Sn2VSSe5 (P3m1)

This crystal was built from Hf2VSSe5 (P3m1; itself made from HfSe2 by substitution) by replacing Hf by Sn.

How was it computed?
r2SCAN+D3(BJ): meta-GGA DFT (VASP), gave the structure
rev-vdW-DF2: plane-wave DFT (VASP), relaxed for itself
TM: meta-GGA DFT (VASP), at the r2SCAN+D3(BJ) geometry

Computing times, on virtual CPUs of a shared Intel Xeon server
Method | k-points | One run
r2SCAN+D3(BJ) (VASP) | 10×10×2 | not given
r2SCAN+D3(BJ) (GPAW) | 10×10×2 | 7.1 min on 8 CPUs
rev-vdW-DF2 (VASP) | 10×10×2 | not given
MS2 (VASP) | 10×10×2 | not given
TM (VASP) | 10×10×2 | not given
sX-LDA (VASP) | 6×6×1 | not given
PBEsol+DMFT (w2dynamics) | 10×10×2 | not given
One run is the wall time to compute the 9-atom cell from scratch, at fixed geometry with those k-points, plus any analysis of its bands, orbitals and charges, which differs between methods. DMFT's k-points and times are for primitive cells, which can have fewer atoms, and one run covers its bands and all the iterations of its loop.

A machine-learned potential finds that this structure, once disturbed, distorts and gains at least 10 meV per atom. r2SCAN+D3(BJ) tends to overstate a metal's moments. The formation energy's elemental references include the S8 molecule. TM is Tao and Mo's meta-GGA, which comes from an expansion of the density matrix. The density of states is a broadened average over interpolated bands, and can be 20% or more from the value at the Fermi level itself. The spins were started parallel, and another order may lie lower. A review of the runs doubts the density of states from r2SCAN+D3(BJ) (VASP), as the average over energy may be far from the value at the Fermi level itself, and can even change the other way.

What does the calculation predict?
Property | Method and value
Formation energy (eV/atom) | r2SCAN+D3(BJ) gives −0.541, rev-vdW-DF2 gives −0.428
Spin moment per atom (μB) | r2SCAN+D3(BJ) gives 0.11, rev-vdW-DF2 gives 0.13, TM gives 0.11
Volume per atom (Å³) | r2SCAN+D3(BJ) gives 23.89, rev-vdW-DF2 gives 23.70
Density of states at E_F (states/eV per atom) | r2SCAN+D3(BJ) gives 0.29, rev-vdW-DF2 gives 0.47, TM gives 0.38

It has no band gap in r2SCAN+D3(BJ), and the states at the Fermi level are mainly V d and Se p. The hybrid HSE06+D3(BJ) in the program VASP has no result, as it failed a test of convergence. Dynamical mean-field theory (PBEsol+DMFT in w2dynamics; U = 4.9 eV and J = 0.64 eV on V d; a static U of 3 eV on S p and 3 eV on Se p) describes the paramagnet at 600 K. Such results depend on U and J, and some true Mott insulators stay metals. The paramagnet is a metal whose quasiparticles are damped, so its mass enhancement is rough. It has a mass enhancement of 2.3 and unscreened d moments of up to 1.3 μB.

Where are the atoms?
The crystal is trigonal, P3m1 (No. 156), with a = 3.719 Å, c = 17.947 Å. Its sites are S 1b (1/3, 2/3, 0.7355); V 1a (0, 0, 0.6737); Se 1c (2/3, 1/3, 0.2535), 1b (1/3, 2/3, 0.0796), 1c (2/3, 1/3, 0.5917), 1b (1/3, 2/3, 0.4329), 1c (2/3, 1/3, 0.9002); Sn 1a (0, 0, 0.9898), 1a (0, 0, 0.3432).